Relaxed structures: ZnGeCS

In ZnGeCS, a fraction x of the Ge atoms was replaced by Si. Every composition used one cell of 12 atoms with 3 of these sites, and the atoms and the lattice relaxed.

ZnGeCS (P3m1), relaxed in PBEsol (VASP):
{"group": "P3m1", "cell": {"a": 3.396, "c": 5.988}, "sites": [["C", "1b", "1/3", "2/3", 0.6152], ["Ge", "1a", 0, 0, 0.5307], ["S", "1a", 0, 0, 0.1425], ["Zn", "1b", "1/3", "2/3", 0.9516]]}

ZnGeCS (P3m1), relaxed in LDA (GPAW):
{"group": "P3m1", "cell": {"a": 3.37, "c": 5.915}, "sites": [["C", "1b", "1/3", "2/3", 0.6165], ["Ge", "1a", 0, 0, 0.531], ["S", "1a", 0, 0, 0.1403], ["Zn", "1b", "1/3", "2/3", 0.9521]]}

ZnGeCS (P3m1), relaxed in r2SCAN (VASP):
{"group": "P3m1", "cell": {"a": 3.414, "c": 6.01}, "sites": [["C", "1b", "1/3", "2/3", 0.3846], ["Ge", "1a", 0, 0, 0.4703], ["S", "1a", 0, 0, 0.8577], ["Zn", "1b", "1/3", "2/3", 0.0474]]}

Zn3SiGe2C3S3 (P31m), relaxed in LDA (GPAW):
{"group": "P31m", "cell": {"a": 5.776, "c": 5.887}, "sites": [["C", "3c", 0, 0.3206, 0.6136], ["Ge", "2b", "1/3", "2/3", 0.5307], ["S", "1a", 0, 0, 0.1572], ["S", "2b", "1/3", "2/3", 0.1383], ["Si", "1a", 0, 0, 0.5316], ["Zn", "3c", 0, 0.3272, 0.9508]]}

Zn3SiGe2C3S3 (P31m), relaxed in r2SCAN (VASP):
{"group": "P31m", "cell": {"a": 5.846, "c": 5.979}, "sites": [["C", "3c", 0, 0.3193, 0.6124], ["Ge", "2b", "1/3", "2/3", 0.5295], ["S", "1a", 0, 0, 0.1602], ["S", "2b", "1/3", "2/3", 0.1402], ["Si", "1a", 0, 0, 0.5297], ["Zn", "3c", 0, 0.3268, 0.9512]]}

ZnSiCS (P3m1), relaxed in LDA (GPAW):
{"group": "P3m1", "cell": {"a": 3.266, "c": 5.832}, "sites": [["C", "1b", "1/3", "2/3", 0.3922], ["S", "1a", 0, 0, 0.8468], ["Si", "1a", 0, 0, 0.4691], ["Zn", "1b", "1/3", "2/3", 0.0519]]}
